Relaxed structures: Nb2C

One point defect at a time was put into strained Nb2C: C vacancy; Nb vacancy; H interstitial. The perfect cell has 27 atoms. Its lattice was held, and the atoms relaxed.

A neutral C vacancy in Nb2C (P-3m1), under -1% of biaxial strain in the (0001) plane, 27-atom cell, relaxed in PBEsol:
{"group": "R-3m", "cell": {"a": 9.237, "c": 14.931}, "sites": [["C", "6c", 0, 0, 0.3338], ["C", "18f", 0, 0.3317, 0], ["Nb", "18h", 0.1086, 0.5543, 0.7529], ["Nb", "18h", 0.1098, 0.5549, 0.4155], ["Nb", "18h", 0.1104, 0.5552, 0.0837]]}

A neutral Nb vacancy in Nb2C (P-3m1), under -1% of biaxial strain in the (0001) plane, 27-atom cell, relaxed in PBEsol:
{"group": "R3m", "cell": {"a": 9.237, "c": 14.931}, "sites": [["C", "9b", 0.2194, 0.4387, 0.1092], ["C", "9b", 0.2208, 0.4415, 0.4455], ["C", "9b", 0.2212, 0.4423, 0.7782], ["Nb", "3a", 0, 0, 0.1952], ["Nb", "3a", 0, 0, 0.8592], ["Nb", "9b", 0.109, 0.218, 0.3638], ["Nb", "9b", 0.1106, 0.2211, 0.0254], ["Nb", "9b", 0.1109, 0.2218, 0.695], ["Nb", "18c", 0.0058, 0.3369, 0.1945]]}

A neutral H interstitial in Nb2C (P-3m1), under -1% of biaxial strain in the (0001) plane, 27-atom cell, relaxed in PBEsol:
{"group": "R-3m", "cell": {"a": 9.237, "c": 14.931}, "sites": [["C", "3a", 0, 0, 0], ["C", "6c", 0, 0, 0.3316], ["C", "18f", 0, 0.3328, 0], ["H", "3b", 0, 0, 0.5], ["Nb", "18h", 0.1105, 0.5553, 0.4171], ["Nb", "18h", 0.1108, 0.5554, 0.7501], ["Nb", "18h", 0.1109, 0.5555, 0.0826]]}
